Relaxed structures: ZnWO4

The outermost plane of O on both faces of a (001) film of ZnWO4 was replaced by S or Se. The film has 18 atoms in its cell. They relaxed, at the in-plane lattice that an earlier step gave it.

A (001) film of ZnWO4, about 7 Å thick, relaxed in PBEsol (Quantum ESPRESSO):
18
Lattice="4.6714 0 0 0 5.7174 0 0 0 19.7361" pbc="T T F"
O 3.671 0.016 6.476
O 3.473 2.799 6.487
Zn 2.566 4.296 7.271
W 4.07 1.43 7.495
O 1.151 1.587 7.679
O 1.069 4.518 8.423
O 3.54 3.063 9.026
O 3.555 0.39 9.075
Zn 2.27 1.681 9.868
W 4.606 4.411 9.868
O 0.985 0.39 10.661
O 1 3.063 10.71
O 3.471 4.518 11.313
O 3.39 1.587 12.057
W 0.471 1.43 12.241
Zn 1.975 4.296 12.465
O 1.068 2.799 13.25
O 0.87 0.016 13.26

A (001) film of ZnWO4, about 7 Å thick, with S for the outermost O, relaxed in PBEsol (Quantum ESPRESSO):
18
Lattice="4.6714 0 0 0 5.7174 0 0 0 19.7695" pbc="T T F"
S 3.97 2.263 5.92
S 1.233 5.189 5.953
W 0.343 1.038 7.356
Zn 2.294 3.883 7.479
O 1.535 2.151 8.174
O 3.797 0.589 8.655
O 3.726 3.551 8.788
O 1.346 5.26 8.814
Zn 2.27 1.234 9.885
W 4.606 4.643 9.885
O 0.815 3.551 10.982
O 3.195 5.26 10.956
O 0.744 0.589 11.115
O 3.005 2.151 11.595
Zn 2.247 3.883 12.291
W 4.198 1.038 12.414
S 0.57 2.263 13.85
S 3.308 5.189 13.816

A (001) film of ZnWO4, about 7 Å thick, with Se for the outermost O, relaxed in PBEsol (Quantum ESPRESSO):
18
Lattice="4.6714 0 0 0 5.7174 0 0 0 19.7695" pbc="T T F"
Se 3.863 0.088 5.825
Se 3.863 3.021 5.824
Zn 2.473 4.412 7.247
W 4.359 1.556 7.706
O 1.426 1.556 7.91
O 1.132 4.414 8.506
O 3.612 0.21 8.989
O 3.611 2.902 8.988
Zn 2.27 1.556 9.885
W 4.606 4.415 9.885
O 0.929 0.21 10.78
O 0.93 2.902 10.781
O 3.408 4.414 11.264
O 3.115 1.556 11.859
W 0.181 1.556 12.063
Zn 2.068 4.412 12.522
Se 0.677 0.088 13.945
Se 0.677 3.021 13.945
